Computed properties of LiNaAg2O2 (C2/c)

LiNaAg2O2 was derived from LiAg3O2 (Ibam) by replacing 33.3% of the Ag by Na in an ordered pattern.

Method
Structure relaxed by PBE in our DFT code. Also run on that structure: the hybrid HSE06@PBE (GPAW). Relaxed separately: the machine-learned potential MACE-MPA-0.

Computing times, on virtual CPUs of a shared Intel Xeon (Granite Rapids) server
Method | k-points | One run
PBE (our DFT code) | 6×6×6 | 2 min on 1 CPU
HSE06@PBE (GPAW) | 3×3×3 | not given
MACE-MPA-0 | n/a | under 1 s on 1 CPU
One run is the wall time to compute the 12-atom cell from scratch, at fixed geometry with those k-points, plus any analysis of its bands, orbitals and charges, which differs between methods.

Properties
Band gap (eV): PBE gives 1.08, HSE06@PBE gives 2.07
Formation energy (eV/atom): PBE gives −0.847, MACE-MPA-0 gives −0.922
Volume per atom (Å³): PBE gives 14.79, MACE-MPA-0 gives 14.81
Bulk modulus (GPa): PBE gives 54, MACE-MPA-0 gives 52
Harmonic-mean electron mass (m_e): PBE gives 1.050
Harmonic-mean hole mass (m_e): PBE gives 0.69
Shear modulus (GPa): PBE gives 17, MACE-MPA-0 gives 18
Debye temperature from elasticity (K): PBE gives 247, MACE-MPA-0 gives 255

In PBE the gap is direct; the valence edge is mainly Ag d and O p.

Stability
At 0 K, PBE finds no imaginary vibration at the zone centre, though MACE-MPA-0 finds a vibration that is very soft or unstable.

Structure
Monoclinic, C2/c (No. 15), with a = 11.244 Å, b = 6.015 Å, c = 5.833 Å, β = 115.9°
Li 4e (0, 0.513, 1/4)
O 8f (0.0947, 0.317, 0.087)
Na 4d (1/4, 3/4, 0)
Ag 4c (1/4, 1/4, 0), 4a (0, 0, 0)

Li has 4 O at 2.05 to 2.08 Å.